Relaxed structures: CsLiAu2Cl6

Hydrostatic pressure was applied to CsLiAu2Cl6. The atoms and the lattice relaxed at each pressure.

CsLiAu2Cl6 (I-4m2), unstable to distortion according to a learned potential, relaxed in PBEsol (Quantum ESPRESSO):
{"group": "I-4m2", "cell": {"a": 7.211, "c": 10.639}, "sites": [["Au", "2a", 0, 0, 0], ["Au", "2b", 0, 0, 0.5], ["Cl", "4e", 0, 0, 0.2835], ["Cl", "8g", 0.2293, 0.2293, 0], ["Cs", "2c", 0, 0.5, 0.25], ["Li", "2d", 0, 0.5, 0.75]]}

CsLiAu2Cl6 (I-4m2), unstable to distortion according to a learned potential, relaxed in PBEsol+D3(BJ) (SIESTA):
{"group": "I-4m2", "cell": {"a": 7.146, "c": 10.409}, "sites": [["Au", "2a", 0, 0, 0], ["Au", "2b", 0, 0, 0.5], ["Cl", "4e", 0, 0, 0.2742], ["Cl", "8g", 0.2362, 0.2362, 0], ["Cs", "2c", 0, 0.5, 0.25], ["Li", "2d", 0, 0.5, 0.75]]}

CsLiAu2Cl6 (I-4m2), at 1.5 GPa, relaxed in r2SCAN (VASP):
{"group": "I-4m2", "cell": {"a": 7.181, "c": 10.548}, "sites": [["Au", "2a", 0, 0, 0], ["Au", "2b", 0, 0, 0.5], ["Cl", "4e", 0, 0, 0.2803], ["Cl", "8g", 0.2307, 0.2307, 0], ["Cs", "2c", 0, 0.5, 0.25], ["Li", "2d", 0, 0.5, 0.75]]}

CsLiAu2Cl6 (I-4m2), at 1.5 GPa, relaxed in PBEsol+D3(BJ) (SIESTA):
{"group": "I-4m2", "cell": {"a": 7.048, "c": 10.056}, "sites": [["Au", "2a", 0, 0, 0], ["Au", "2b", 0, 0, 0.5], ["Cl", "4e", 0, 0, 0.263], ["Cl", "8g", 0.2434, 0.2434, 0], ["Cs", "2c", 0, 0.5, 0.25], ["Li", "2d", 0, 0.5, 0.75]]}

CsLiAu2Cl6 (I-4m2), at 3 GPa, relaxed in r2SCAN (VASP) (doubtful):
{"group": "I-4m2", "cell": {"a": 7.079, "c": 10.365}, "sites": [["Au", "2a", 0, 0, 0], ["Au", "2b", 0, 0, 0.5], ["Cl", "4e", 0, 0, 0.2761], ["Cl", "8g", 0.2339, 0.2339, 0], ["Cs", "2c", 0, 0.5, 0.25], ["Li", "2d", 0, 0.5, 0.75]]}

CsLiAu2Cl6 (I-4m2), at 3 GPa, relaxed in PBEsol (Quantum ESPRESSO):
{"group": "I-4m2", "cell": {"a": 6.988, "c": 10.169}, "sites": [["Au", "2a", 0, 0, 0], ["Au", "2b", 0, 0, 0.5], ["Cl", "4e", 0, 0, 0.2721], ["Cl", "8g", 0.2376, 0.2376, 0], ["Cs", "2c", 0, 0.5, 0.25], ["Li", "2d", 0, 0.5, 0.75]]}

CsLiAu2Cl6 (I-4m2), at 3 GPa, relaxed in PBEsol+D3(BJ) (SIESTA):
{"group": "I-4m2", "cell": {"a": 6.986, "c": 9.931}, "sites": [["Au", "2a", 0, 0, 0], ["Au", "2b", 0, 0, 0.5], ["Cl", "4e", 0, 0, 0.2599], ["Cl", "8g", 0.245, 0.245, 0], ["Cs", "2c", 0, 0.5, 0.25], ["Li", "2d", 0, 0.5, 0.75]]}

CsLiAu2Cl6 (I-4m2), at 4.5 GPa, relaxed in r2SCAN (VASP) (doubtful):
{"group": "I-4m2", "cell": {"a": 7.001, "c": 10.063}, "sites": [["Au", "2a", 0, 0, 0], ["Au", "2b", 0, 0, 0.5], ["Cl", "4e", 0, 0, 0.2674], ["Cl", "8g", 0.2406, 0.2406, 0], ["Cs", "2c", 0, 0.5, 0.25], ["Li", "2d", 0, 0.5, 0.75]]}

CsLiAu2Cl6 (I-4m2), at 4.5 GPa, relaxed in PBEsol (Quantum ESPRESSO):
{"group": "I-4m2", "cell": {"a": 6.927, "c": 9.88}, "sites": [["Au", "2a", 0, 0, 0], ["Au", "2b", 0, 0, 0.5], ["Cl", "4e", 0, 0, 0.2623], ["Cl", "8g", 0.2438, 0.2438, 0], ["Cs", "2c", 0, 0.5, 0.25], ["Li", "2d", 0, 0.5, 0.75]]}

CsLiAu2Cl6 (I-4m2), at 4.5 GPa, relaxed in PBEsol+D3(BJ) (SIESTA):
{"group": "I-4m2", "cell": {"a": 6.938, "c": 9.811}, "sites": [["Au", "2a", 0, 0, 0], ["Au", "2b", 0, 0, 0.5], ["Cl", "4e", 0, 0, 0.2568], ["Cl", "8g", 0.2466, 0.2466, 0], ["Cs", "2d", 0, 0.5, 0.75], ["Li", "2c", 0, 0.5, 0.25]]}
